Relaxed structures: GeBi2Te4

One point defect at a time was put into a sheet of GeBi2Te4: Ge vacancy; Te vacancy (next to 3 Bi); Ge-on-Bi antisite (site 1 of 2). The perfect cell has 28 atoms. Its lattice was held, and the atoms relaxed.

A neutral Ge vacancy in a sheet of GeBi2Te4, 28-atom cell, spin-polarized, relaxed in PBEsol (GPAW):
27
Lattice="8.5103 0 0 -4.2551 7.3701 0 0 0 24.2004" pbc="T T F"
Te 0.004 0.002 6.531
Te 4.251 0.002 6.531
Te -2.128 3.685 6.532
Te 2.128 3.681 6.531
Bi -0.007 2.46 8.301
Bi 4.262 2.46 8.301
Bi -2.128 6.134 8.301
Bi 2.128 6.142 8.29
Te 2.128 1.228 10.39
Te 6.383 1.228 10.361
Te 0.001 4.914 10.361
Te 4.254 4.914 10.361
Bi -2.128 3.685 12.45
Bi 0.013 0.007 12.451
Bi 4.242 0.007 12.451
Bi 2.128 3.67 12.451
Te 0.004 2.454 14.245
Te 4.251 2.454 14.245
Te -2.128 6.147 14.245
Te 2.128 6.142 14.274
Ge 6.383 1.091 16.415
Ge 0.119 4.982 16.415
Ge 4.136 4.982 16.415
Te 0.139 0.08 17.447
Te 4.116 0.08 17.447
Te 2.128 3.525 17.447
Te -2.128 3.685 17.524

A neutral Te vacancy (next to 3 Bi) in a sheet of GeBi2Te4, 28-atom cell, relaxed in PBEsol (GPAW):
27
Lattice="8.5103 0 0 -4.2551 7.3701 0 0 0 24.2004" pbc="T T F"
Te -2.094 3.704 6.59
Te 2.094 3.704 6.59
Te 0 7.331 6.59
Bi 4.255 2.457 8.236
Bi 0 2.318 8.314
Bi -2.247 6.211 8.314
Bi 2.247 6.211 8.314
Te 0 4.913 10.216
Te 2.146 1.239 10.399
Te 6.364 1.239 10.399
Te 4.255 4.892 10.399
Bi 0 0 12.43
Bi -2.091 3.706 12.444
Bi 2.091 3.706 12.444
Bi 0 7.328 12.444
Te 4.255 2.457 14.184
Te 0 2.436 14.253
Te -2.145 6.152 14.253
Te 2.145 6.152 14.253
Ge 2.123 1.226 16.264
Ge 6.387 1.226 16.264
Ge 0 4.913 16.27
Ge 4.255 4.919 16.264
Te 0 0 17.637
Te -2.12 3.69 17.63
Te 2.12 3.69 17.63
Te 0 7.361 17.63

A neutral Ge-on-Bi antisite (site 1 of 2) in a sheet of GeBi2Te4, 28-atom cell, spin-polarized, relaxed in PBEsol (GPAW):
28
Lattice="8.5103 0 0 -4.2551 7.3701 0 0 0 24.2004" pbc="T T F"
Te 0 0 6.537
Te 4.255 0.061 6.62
Te 2.181 3.654 6.62
Te 6.33 3.654 6.62
Bi 0 2.449 8.307
Bi -2.134 6.145 8.307
Bi 2.134 6.145 8.307
Bi 4.255 2.457 8.539
Te 0 4.913 10.384
Te 2.047 1.182 10.459
Te 6.464 1.182 10.459
Te 4.255 5.007 10.459
Bi 4.255 0.003 12.416
Bi 2.13 3.683 12.416
Bi 6.38 3.683 12.416
Ge 0 0 12.491
Te 0 2.345 14.154
Te 4.255 2.457 14.236
Te -2.224 6.197 14.154
Te 2.224 6.197 14.154
Ge 0 4.913 16.123
Ge 2.118 1.223 16.22
Ge 6.393 1.223 16.22
Ge 4.255 4.925 16.22
Te 0 0 17.603
Te -2.105 3.698 17.551
Te 2.105 3.698 17.551
Te 0 7.344 17.551
